Relaxed structures: CuGaO2

A uniaxial stress strained CuGaO2 along [11-20]. Positive strain is tensile. The atoms and the rest of the lattice relaxed, so that the only stress is the imposed one.

CuGaO2 (R-3m), relaxed in HSE06 (VASP):
{"group": "R-3m", "cell": {"a": 2.984, "c": 17.175}, "sites": [["Cu", "3a", 0, 0, 0], ["Ga", "3b", 0, 0, 0.5], ["O", "6c", 0, 0, 0.1082]]}

CuGaO2 (R-3m), -0.75% uniaxial strain along [11-20], relaxed in HSE06 (VASP):
{"group": "C2/m", "cell": {"a": 5.181, "b": 2.962, "c": 5.984, "beta": 106.72}, "sites": [["Cu", "2a", 0, 0, 0], ["Ga", "2d", 0, 0.5, 0.5], ["O", "4i", 0.1082, 0, 0.3244]]}

CuGaO2 (R-3m), -0.75% uniaxial strain along [11-20], relaxed in PBEsol (VASP):
{"group": "C2/m", "cell": {"a": 5.162, "b": 2.951, "c": 5.973, "beta": 106.7}, "sites": [["Cu", "2a", 0, 0, 0], ["Ga", "2d", 0, 0.5, 0.5], ["O", "4i", 0.1078, 0, 0.3226]]}

CuGaO2 (R-3m), -0.75% uniaxial strain along [11-20], relaxed in r2SCAN (VASP):
{"group": "C2/m", "cell": {"a": 5.163, "b": 2.952, "c": 5.989, "beta": 106.66}, "sites": [["Cu", "2a", 0, 0, 0], ["Ga", "2d", 0, 0.5, 0.5], ["O", "4i", 0.1081, 0, 0.3235]]}

CuGaO2 (R-3m), +0.75% uniaxial strain along [11-20], relaxed in HSE06 (VASP):
{"group": "C2/m", "cell": {"a": 5.157, "b": 3.007, "c": 5.974, "beta": 106.79}, "sites": [["Cu", "2a", 0, 0, 0], ["Ga", "2d", 0, 0.5, 0.5], ["O", "4i", 0.1082, 0, 0.325]]}

CuGaO2 (R-3m), +0.75% uniaxial strain along [11-20], relaxed in PBEsol (VASP):
{"group": "C2/m", "cell": {"a": 5.14, "b": 2.996, "c": 5.961, "beta": 106.75}, "sites": [["Cu", "2a", 0, 0, 0], ["Ga", "2d", 0, 0.5, 0.5], ["O", "4i", 0.1075, 0, 0.3232]]}

CuGaO2 (R-3m), +0.75% uniaxial strain along [11-20], relaxed in r2SCAN (VASP):
{"group": "C2/m", "cell": {"a": 5.14, "b": 2.996, "c": 5.977, "beta": 106.71}, "sites": [["Cu", "2a", 0, 0, 0], ["Ga", "2d", 0, 0.5, 0.5], ["O", "4i", 0.1078, 0, 0.3241]]}

CuGaO2 (R-3m), +1.5% uniaxial strain along [11-20], relaxed in HSE06 (VASP):
{"group": "C2/m", "cell": {"a": 5.145, "b": 3.029, "c": 5.969, "beta": 106.83}, "sites": [["Cu", "2a", 0, 0, 0], ["Ga", "2d", 0, 0.5, 0.5], ["O", "4i", 0.1083, 0, 0.3253]]}

CuGaO2 (R-3m), +1.5% uniaxial strain along [11-20], relaxed in PBEsol (VASP):
{"group": "C2/m", "cell": {"a": 5.128, "b": 3.018, "c": 5.955, "beta": 106.78}, "sites": [["Cu", "2a", 0, 0, 0], ["Ga", "2d", 0, 0.5, 0.5], ["O", "4i", 0.1073, 0, 0.3235]]}

CuGaO2 (R-3m), +1.5% uniaxial strain along [11-20], relaxed in r2SCAN (VASP):
{"group": "C2/m", "cell": {"a": 5.128, "b": 3.019, "c": 5.972, "beta": 106.73}, "sites": [["Cu", "2a", 0, 0, 0], ["Ga", "2d", 0, 0.5, 0.5], ["O", "4i", 0.1077, 0, 0.3244]]}

CuGaO2 (R-3m), +1.5% uniaxial strain along [11-20], other dimensions held, relaxed in HSE06 (VASP):
{"group": "C2/m", "cell": {"a": 5.169, "b": 3.029, "c": 5.979, "beta": 106.75}, "sites": [["Cu", "2a", 0, 0, 0], ["Ga", "2d", 0, 0.5, 0.5], ["O", "4i", 0.1087, 0, 0.3254]]}

CuGaO2 (R-3m), +1.5% uniaxial strain along [11-20], other dimensions held, relaxed in PBEsol (VASP):
{"group": "C2/m", "cell": {"a": 5.151, "b": 3.018, "c": 5.967, "beta": 106.72}, "sites": [["Cu", "2a", 0, 0, 0], ["Ga", "2d", 0, 0.5, 0.5], ["O", "4i", 0.1078, 0, 0.3235]]}

CuGaO2 (R-3m), +1.5% uniaxial strain along [11-20], other dimensions held, relaxed in r2SCAN (VASP):
{"group": "C2/m", "cell": {"a": 5.151, "b": 3.019, "c": 5.983, "beta": 106.68}, "sites": [["Cu", "2a", 0, 0, 0], ["Ga", "2d", 0, 0.5, 0.5], ["O", "4i", 0.1081, 0, 0.3245]]}
